Relaxed structures: TaSi2C3

Biaxial strain was applied to TaSi2C3 in the (0001) plane. Positive strain is tensile. Indices refer to the conventional cell of the ordered crystal (P3m1). The atoms and the rest of the lattice relaxed, so that the only stress is the imposed one.

TaSi2C3 (P3m1), -1% biaxial strain in the (0001) plane, relaxed in PBEsol (VASP):
{"group": "P3m1", "cell": {"a": 3.126, "c": 8.083}, "sites": [["C", "1a", 0, 0, 0.501], ["C", "1b", "1/3", "2/3", 0.8104], ["C", "1c", "2/3", "1/3", 0.1927], ["Si", "1a", 0, 0, 0.7402], ["Si", "1c", "2/3", "1/3", 0.4286], ["Ta", "1b", "1/3", "2/3", 0.0771]]}

TaSi2C3 (P3m1), -0.5% biaxial strain in the (0001) plane, relaxed in PBEsol (VASP):
{"group": "P3m1", "cell": {"a": 3.141, "c": 8.065}, "sites": [["C", "1a", 0, 0, 0.5009], ["C", "1b", "1/3", "2/3", 0.8104], ["C", "1c", "2/3", "1/3", 0.192], ["Si", "1a", 0, 0, 0.7406], ["Si", "1c", "2/3", "1/3", 0.4286], ["Ta", "1b", "1/3", "2/3", 0.0775]]}

TaSi2C3 (P3m1), +0.5% biaxial strain in the (0001) plane, relaxed in PBEsol (VASP):
{"group": "P3m1", "cell": {"a": 3.173, "c": 8.028}, "sites": [["C", "1a", 0, 0, 0.5006], ["C", "1b", "1/3", "2/3", 0.8105], ["C", "1c", "2/3", "1/3", 0.1906], ["Si", "1a", 0, 0, 0.7413], ["Si", "1c", "2/3", "1/3", 0.4286], ["Ta", "1b", "1/3", "2/3", 0.0785]]}

TaSi2C3 (P3m1), +1% biaxial strain in the (0001) plane, relaxed in PBEsol (VASP):
{"group": "P3m1", "cell": {"a": 3.189, "c": 8.009}, "sites": [["C", "1a", 0, 0, 0.5004], ["C", "1b", "1/3", "2/3", 0.8106], ["C", "1c", "2/3", "1/3", 0.1899], ["Si", "1a", 0, 0, 0.7416], ["Si", "1c", "2/3", "1/3", 0.4285], ["Ta", "1b", "1/3", "2/3", 0.0789]]}

TaSi2C3 (P3m1), +1% biaxial strain in the (0001) plane, other dimensions held, relaxed in PBEsol (VASP):
{"group": "P3m1", "cell": {"a": 3.189, "c": 8.046}, "sites": [["C", "1a", 0, 0, 0.5005], ["C", "1b", "1/3", "2/3", 0.8108], ["C", "1c", "2/3", "1/3", 0.1901], ["Si", "1a", 0, 0, 0.7414], ["Si", "1c", "2/3", "1/3", 0.4283], ["Ta", "1b", "1/3", "2/3", 0.0789]]}
